Relaxed structures: LaPdGaN

One point defect at a time was put into LaPdGaN: N vacancy; Ga vacancy. The perfect cell has 32 atoms. Its lattice was held, and the atoms relaxed.

LaPdGaN (P4/nmm), relaxed in r2SCAN+D3(BJ)-ATM:
{"group": "P4/nmm", "origin": 2, "cell": {"a": 3.916, "c": 9.085}, "sites": [["Ga", "2c", 0.25, 0.25, 0.8318], ["La", "2c", 0.25, 0.25, 0.3585], ["N", "2c", 0.25, 0.25, 0.6178], ["Pd", "2a", 0.25, 0.75, 0]]}

A neutral N vacancy in LaPdGaN (P4/nmm), 32-atom cell, relaxed in r2SCAN:
{"group": "I4mm", "cell": {"a": 7.862, "c": 18.202}, "sites": [["Ga", "2a", 0, 0, 0.4072], ["Ga", "2a", 0, 0, 0.92], ["Ga", "4b", 0, 0.5, 0.4167], ["Ga", "8c", 0.2466, 0.2466, 0.5841], ["La", "2a", 0, 0, 0.1679], ["La", "2a", 0, 0, 0.6785], ["La", "4b", 0, 0.5, 0.1807], ["La", "8c", 0.2418, 0.2418, 0.8225], ["N", "2a", 0, 0, 0.8099], ["N", "4b", 0, 0.5, 0.3097], ["N", "8c", 0.2486, 0.2486, 0.192], ["Pd", "8d", 0, 0.2463, 0.4977], ["Pd", "8d", 0, 0.2518, 0.0021]]}

A neutral N vacancy in LaPdGaN (P4/nmm), 32-atom cell, relaxed in PBEsol:
{"group": "I4mm", "cell": {"a": 7.773, "c": 18.155}, "sites": [["Ga", "2a", 0, 0, 0.406], ["Ga", "2a", 0, 0, 0.9193], ["Ga", "4b", 0, 0.5, 0.4159], ["Ga", "8c", 0.2463, 0.2463, 0.5848], ["La", "2a", 0, 0, 0.1687], ["La", "2a", 0, 0, 0.6791], ["La", "4b", 0, 0.5, 0.181], ["La", "8c", 0.2416, 0.2416, 0.8222], ["N", "2a", 0, 0, 0.8095], ["N", "4b", 0, 0.5, 0.3091], ["N", "8c", 0.2484, 0.2484, 0.1925], ["Pd", "8d", 0, 0.2462, 0.4975], ["Pd", "8d", 0, 0.2519, 0.0022]]}

A neutral Ga vacancy in LaPdGaN (P4/nmm), 32-atom cell, relaxed in r2SCAN:
{"group": "I4mm", "cell": {"a": 7.862, "c": 18.202}, "sites": [["Ga", "2a", 0, 0, 0.9145], ["Ga", "4b", 0, 0.5, 0.4179], ["Ga", "8c", 0.2466, 0.2466, 0.0833], ["La", "2a", 0, 0, 0.1765], ["La", "2a", 0, 0, 0.6828], ["La", "4b", 0, 0.5, 0.1801], ["La", "8c", 0.2413, 0.2413, 0.3213], ["N", "2a", 0, 0, 0.3035], ["N", "2a", 0, 0, 0.8096], ["N", "4b", 0, 0.5, 0.3098], ["N", "8c", 0.246, 0.246, 0.6903], ["Pd", "8d", 0, 0.2417, 0.5027], ["Pd", "8d", 0, 0.252, 0.998]]}

A neutral Ga vacancy in LaPdGaN (P4/nmm), 32-atom cell, relaxed in PBEsol:
{"group": "I4mm", "cell": {"a": 7.773, "c": 18.155}, "sites": [["Ga", "2a", 0, 0, 0.9142], ["Ga", "4b", 0, 0.5, 0.4172], ["Ga", "8c", 0.2476, 0.2476, 0.0839], ["La", "2a", 0, 0, 0.1767], ["La", "2a", 0, 0, 0.6831], ["La", "4b", 0, 0.5, 0.1803], ["La", "8c", 0.2412, 0.2412, 0.3213], ["N", "2a", 0, 0, 0.3035], ["N", "2a", 0, 0, 0.8093], ["N", "4b", 0, 0.5, 0.3094], ["N", "8c", 0.2461, 0.2461, 0.691], ["Pd", "8d", 0, 0.2415, 0.5014], ["Pd", "8d", 0, 0.2518, 0.9984]]}

A neutral Ga vacancy in LaPdGaN (P4/nmm), 32-atom cell, relaxed in r2SCAN+D3(BJ)-ATM:
{"group": "I4mm", "cell": {"a": 7.833, "c": 18.169}, "sites": [["Ga", "2a", 0, 0, 0.9145], ["Ga", "4b", 0, 0.5, 0.4177], ["Ga", "8c", 0.2466, 0.2466, 0.0833], ["La", "2a", 0, 0, 0.1765], ["La", "2a", 0, 0, 0.6827], ["La", "4b", 0, 0.5, 0.18], ["La", "8c", 0.2413, 0.2413, 0.3216], ["N", "2a", 0, 0, 0.304], ["N", "2a", 0, 0, 0.8096], ["N", "4b", 0, 0.5, 0.3098], ["N", "8c", 0.246, 0.246, 0.6903], ["Pd", "8d", 0, 0.2415, 0.5024], ["Pd", "8d", 0, 0.2521, 0.998]]}
